Relaxed structures: Ba4Ag2Ga

In Ba4Ag2Ga, one Ag atom in 8 was replaced by Cd, Pt or Pb. All runs used one cell of 28 atoms, in which the atoms and the lattice relaxed.

Ba4Ag2Ga (R-3m), relaxed in r2SCAN:
{"group": "R-3m", "cell": {"a": 5.794, "c": 28.105}, "sites": [["Ag", "6c", 0, 0, 0.2491], ["Ba", "6c", 0, 0, 0.1216], ["Ba", "6c", 0, 0, 0.3718], ["Ga", "3a", 0, 0, 0]]}

Ba4Ag2Ga (R-3m), relaxed in PBEsol:
{"group": "R-3m", "cell": {"a": 5.671, "c": 27.525}, "sites": [["Ag", "6c", 0, 0, 0.25], ["Ba", "6c", 0, 0, 0.1222], ["Ba", "6c", 0, 0, 0.3727], ["Ga", "3a", 0, 0, 0]]}

Ba4Ag2Ga (R-3m), relaxed in HSE06:
{"group": "R-3m", "cell": {"a": 5.86, "c": 28.39}, "sites": [["Ag", "6c", 0, 0, 0.2493], ["Ba", "6c", 0, 0, 0.1212], ["Ba", "6c", 0, 0, 0.3713], ["Ga", "3a", 0, 0, 0]]}

Ba4Ag2Ga (R-3m), relaxed in HISS:
{"group": "R-3m", "cell": {"a": 5.869, "c": 28.448}, "sites": [["Ag", "6c", 0, 0, 0.2495], ["Ba", "6c", 0, 0, 0.1211], ["Ba", "6c", 0, 0, 0.3711], ["Ga", "3a", 0, 0, 0]]}

Cd substituting for Ag in Ba4Ag2Ga (R-3m), 1 in 8, relaxed in r2SCAN:
{"group": "R3m", "cell": {"a": 11.609, "c": 28.231}, "sites": [["Ag", "3a", 0, 0, 0.7521], ["Ag", "9b", 0.0011, 0.5006, 0.2485], ["Ag", "9b", 0.0013, 0.5007, 0.7505], ["Ba", "3a", 0, 0, 0.1213], ["Ba", "3a", 0, 0, 0.3773], ["Ba", "3a", 0, 0, 0.6294], ["Ba", "3a", 0, 0, 0.8785], ["Ba", "9b", 0.0055, 0.5027, 0.6284], ["Ba", "9b", 0.1667, 0.3334, 0.7044], ["Ba", "9b", 0.1683, 0.3365, 0.4542], ["Ba", "9b", 0.1698, 0.3395, 0.2109], ["Cd", "3a", 0, 0, 0.2543], ["Ga", "3a", 0, 0, 0.0013], ["Ga", "9b", 0.0079, 0.504, 0.9983]]}

Cd substituting for Ag in Ba4Ag2Ga (R-3m), 1 in 8, relaxed in PBEsol:
{"group": "R3m", "cell": {"a": 11.359, "c": 27.668}, "sites": [["Ag", "3a", 0, 0, 0.7513], ["Ag", "9b", 0.0012, 0.5006, 0.2494], ["Ag", "9b", 0.0016, 0.5008, 0.7495], ["Ba", "3a", 0, 0, 0.1219], ["Ba", "3a", 0, 0, 0.3788], ["Ba", "3a", 0, 0, 0.6292], ["Ba", "3a", 0, 0, 0.8781], ["Ba", "9b", 0.0005, 0.5002, 0.3718], ["Ba", "9b", 0.0061, 0.503, 0.6276], ["Ba", "9b", 0.1687, 0.3375, 0.4546], ["Ba", "9b", 0.1704, 0.3407, 0.2102], ["Cd", "3a", 0, 0, 0.2551], ["Ga", "3a", 0, 0, 0.0015], ["Ga", "9b", 0.0086, 0.5043, 0.9983]]}

Cd substituting for Ag in Ba4Ag2Ga (R-3m), 1 in 8, relaxed in HSE06:
{"group": "R3m", "cell": {"a": 11.735, "c": 28.515}, "sites": [["Ag", "3a", 0, 0, 0.7518], ["Ag", "9b", 0.0012, 0.5006, 0.2488], ["Ag", "9b", 0.0014, 0.5007, 0.7503], ["Ba", "3a", 0, 0, 0.1211], ["Ba", "3a", 0, 0, 0.3766], ["Ba", "3a", 0, 0, 0.6294], ["Ba", "3a", 0, 0, 0.8788], ["Ba", "9b", 0.005, 0.5025, 0.6288], ["Ba", "9b", 0.1669, 0.3338, 0.704], ["Ba", "9b", 0.1682, 0.3365, 0.454], ["Ba", "9b", 0.1692, 0.3384, 0.2113], ["Cd", "3a", 0, 0, 0.2546], ["Ga", "3a", 0, 0, 0.0014], ["Ga", "9b", 0.008, 0.504, 0.9983]]}

Pt substituting for Ag in Ba4Ag2Ga (R-3m), 1 in 8, relaxed in r2SCAN:
{"group": "R3m", "cell": {"a": 11.528, "c": 27.899}, "sites": [["Ag", "3a", 0, 0, 0.749], ["Ag", "9b", 0.1667, 0.3334, 0.0842], ["Ag", "9b", 0.1674, 0.3348, 0.5829], ["Ba", "3a", 0, 0, 0.1255], ["Ba", "3a", 0, 0, 0.3649], ["Ba", "3a", 0, 0, 0.6241], ["Ba", "3a", 0, 0, 0.878], ["Ba", "9b", 0.006, 0.503, 0.123], ["Ba", "9b", 0.0207, 0.5104, 0.8798], ["Ba", "9b", 0.1672, 0.3343, 0.7062], ["Ba", "9b", 0.1702, 0.3403, 0.9604], ["Ga", "3a", 0, 0, 0.9991], ["Ga", "9b", 0.1706, 0.3413, 0.3354], ["Pt", "3a", 0, 0, 0.244]]}

Pt substituting for Ag in Ba4Ag2Ga (R-3m), 1 in 8, relaxed in PBEsol:
{"group": "R3m", "cell": {"a": 11.284, "c": 27.3}, "sites": [["Ag", "3a", 0, 0, 0.7475], ["Ag", "9b", 0.167, 0.334, 0.0831], ["Ag", "9b", 0.1677, 0.3354, 0.5842], ["Ba", "3a", 0, 0, 0.126], ["Ba", "3a", 0, 0, 0.3654], ["Ba", "3a", 0, 0, 0.6228], ["Ba", "3a", 0, 0, 0.8772], ["Ba", "9b", 0.0068, 0.5034, 0.1238], ["Ba", "9b", 0.0191, 0.5095, 0.8792], ["Ba", "9b", 0.1674, 0.3347, 0.7074], ["Ba", "9b", 0.1707, 0.3414, 0.9593], ["Ga", "3a", 0, 0, 0.9988], ["Ga", "9b", 0.171, 0.3419, 0.3355], ["Pt", "3a", 0, 0, 0.2451]]}

Pt substituting for Ag in Ba4Ag2Ga (R-3m), 1 in 8, relaxed in HSE06:
{"group": "R3m", "cell": {"a": 11.651, "c": 28.141}, "sites": [["Ag", "3a", 0, 0, 0.7485], ["Ag", "9b", 0, 0.5, 0.7505], ["Ag", "9b", 0.1674, 0.3348, 0.5832], ["Ba", "3a", 0, 0, 0.1253], ["Ba", "3a", 0, 0, 0.3637], ["Ba", "3a", 0, 0, 0.6244], ["Ba", "3a", 0, 0, 0.8782], ["Ba", "9b", 0.0073, 0.5036, 0.1228], ["Ba", "9b", 0.0231, 0.5116, 0.8803], ["Ba", "9b", 0.1669, 0.3339, 0.7059], ["Ba", "9b", 0.1699, 0.3397, 0.9609], ["Ga", "3a", 0, 0, 0.999], ["Ga", "9b", 0.1706, 0.3413, 0.3355], ["Pt", "3a", 0, 0, 0.2437]]}

Pb substituting for Ag in Ba4Ag2Ga (R-3m), 1 in 8, relaxed in r2SCAN:
{"group": "R3m", "cell": {"a": 11.623, "c": 28.39}, "sites": [["Ag", "3a", 0, 0, 0.7494], ["Ag", "9b", 0.1678, 0.3356, 0.084], ["Ag", "9b", 0.168, 0.3359, 0.5825], ["Ba", "3a", 0, 0, 0.1215], ["Ba", "3a", 0, 0, 0.3728], ["Ba", "3a", 0, 0, 0.6289], ["Ba", "3a", 0, 0, 0.8778], ["Ba", "9b", 0.0009, 0.5004, 0.6284], ["Ba", "9b", 0.167, 0.3341, 0.7046], ["Ba", "9b", 0.1676, 0.3352, 0.4544], ["Ba", "9b", 0.1691, 0.3382, 0.2122], ["Ga", "3a", 0, 0, 0.9988], ["Ga", "9b", 0.1687, 0.3374, 0.3352], ["Pb", "3a", 0, 0, 0.2465]]}

Pb substituting for Ag in Ba4Ag2Ga (R-3m), 1 in 8, relaxed in PBEsol:
{"group": "R3m", "cell": {"a": 11.374, "c": 27.773}, "sites": [["Ag", "3a", 0, 0, 0.749], ["Ag", "9b", 0.167, 0.334, 0.0829], ["Ag", "9b", 0.1673, 0.3346, 0.5833], ["Ba", "3a", 0, 0, 0.1224], ["Ba", "3a", 0, 0, 0.3769], ["Ba", "3a", 0, 0, 0.6285], ["Ba", "3a", 0, 0, 0.8772], ["Ba", "9b", 0, 0.5, 0.372], ["Ba", "9b", 0.0041, 0.502, 0.6276], ["Ba", "9b", 0.1688, 0.3377, 0.4548], ["Ba", "9b", 0.1704, 0.3408, 0.2109], ["Ga", "3a", 0, 0, 0.9998], ["Ga", "9b", 0.0013, 0.5007, 0.0006], ["Pb", "3a", 0, 0, 0.2502]]}

Pb substituting for Ag in Ba4Ag2Ga (R-3m), 1 in 8, relaxed in HSE06:
{"group": "R3m", "cell": {"a": 11.742, "c": 28.667}, "sites": [["Ag", "3a", 0, 0, 0.7485], ["Ag", "9b", 0.1676, 0.3351, 0.0837], ["Ag", "9b", 0.1678, 0.3356, 0.5827], ["Ba", "3a", 0, 0, 0.1223], ["Ba", "3a", 0, 0, 0.3725], ["Ba", "3a", 0, 0, 0.6286], ["Ba", "3a", 0, 0, 0.8782], ["Ba", "9b", 0.0006, 0.5003, 0.6286], ["Ba", "9b", 0.1673, 0.3347, 0.704], ["Ba", "9b", 0.1675, 0.335, 0.4542], ["Ba", "9b", 0.1676, 0.3352, 0.2127], ["Ga", "3a", 0, 0, 0.9987], ["Ga", "9b", 0.1683, 0.3366, 0.3353], ["Pb", "3a", 0, 0, 0.2477]]}

Pb substituting for Ag in Ba4Ag2Ga (R-3m), 1 in 8, relaxed in HISS:
{"group": "R3m", "cell": {"a": 11.758, "c": 28.731}, "sites": [["Ag", "3a", 0, 0, 0.7481], ["Ag", "9b", 0.1676, 0.3353, 0.0836], ["Ag", "9b", 0.168, 0.336, 0.5829], ["Ba", "3a", 0, 0, 0.1223], ["Ba", "3a", 0, 0, 0.3716], ["Ba", "3a", 0, 0, 0.6286], ["Ba", "3a", 0, 0, 0.8783], ["Ba", "9b", 0.1669, 0.3337, 0.9621], ["Ba", "9b", 0.1671, 0.3342, 0.4541], ["Ba", "9b", 0.1673, 0.3345, 0.2131], ["Ba", "9b", 0.1675, 0.3349, 0.7038], ["Ga", "3a", 0, 0, 0.9984], ["Ga", "9b", 0.1689, 0.3378, 0.3356], ["Pb", "3a", 0, 0, 0.2471]]}
